Computed properties of Cd2WVN4 (P-6m2)

This crystal was built from Zn2WMoN4 (P-6m2) by replacing Zn by Cd, then replacing Mo by V.

Method
We optimised the atoms and lattice with plane-wave r2SCAN in VASP, keeping the symmetry. For comparison we relaxed it with PBEsol (VASP).

Computing times, on virtual CPUs of a shared Intel Xeon server
Method | k-points | One run
r2SCAN (VASP) | 14×14×3 | not given
PBEsol (VASP) | 14×14×3 | not given
r2SCAN+SOC (VASP) | 14×14×3 | not given
revTPSS (VASP) | 14×14×3 | not given
MS-B86bl (VASP) | 14×14×3 | not given
HSE06 (VASP) | 8×8×2 | not given
PBEsol+DMFT (w2dynamics) | 20×20×4 | 7 min on 8 CPUs
One run is the wall time to compute the 8-atom cell from scratch, at fixed geometry with those k-points, plus any analysis of its bands, orbitals and charges, which differs between methods. DMFT's k-points and times are for primitive cells, which can have fewer atoms, and one run covers its bands and all the iterations of its loop.

r2SCAN tends to overstate a metal's moments. Bulk Cd2WVN4 was computed with parallel spins. At its relaxed geometry under PBEsol, the lower of two antiparallel starts ends within 15 meV per magnetic atom, so the true order is left open. That test may not hold for r2SCAN, which finds much larger moments.

Structure
The crystal is hexagonal (P-6m2). Its primitive cell in JSON:
{"lattice_angstrom": [[2.9643, 0.0, 0.0], [-1.4822, 2.5672, 0.0], [0.0, 0.0, 11.7061]], "species": ["N", "N", "N", "N", "Cd", "Cd", "V", "W"], "fractional": [[0.3333, 0.6667, 0.4007], [0.3333, 0.6667, 0.5993], [0.6667, 0.3333, 0.107], [0.6667, 0.3333, 0.893], [0.0, 0.0, 0.2564], [0.0, 0.0, 0.7436], [0.6667, 0.3333, 0.5], [0.3333, 0.6667, 0.0]]}

Properties
Property | Method and value
Formation energy (eV/atom) | r2SCAN gives −0.244, PBEsol gives −0.222
Spin moment per atom (μB) | r2SCAN gives 0.11, PBEsol gives 0.05
Volume per atom (Å³) | r2SCAN gives 11.14, PBEsol gives 10.97

It has no band gap in r2SCAN, and the states at the Fermi level are mainly V d. MS-B86bl in the program VASP disagrees on the formation energy, giving 0.079 eV/atom. RPA@PBEsol in the program VASP has no result, as its orbitals don't keep the cell's spin state. Dynamical mean-field theory (PBEsol+DMFT in w2dynamics; U = 5.8 eV and J = 0.64 eV on V d; a static U of 6 eV on N p) describes the paramagnet at 600 K. Such results depend on U and J, and some true Mott insulators stay metals. The paramagnet is a metal whose quasiparticles are damped, so its mass enhancement is rough. It has a mass enhancement of 1.7 and no large unscreened d moment.

Stability
At 0 K, the machine-learned potential PET-OMat-S finds no imaginary vibration in a supercell of 32 atoms.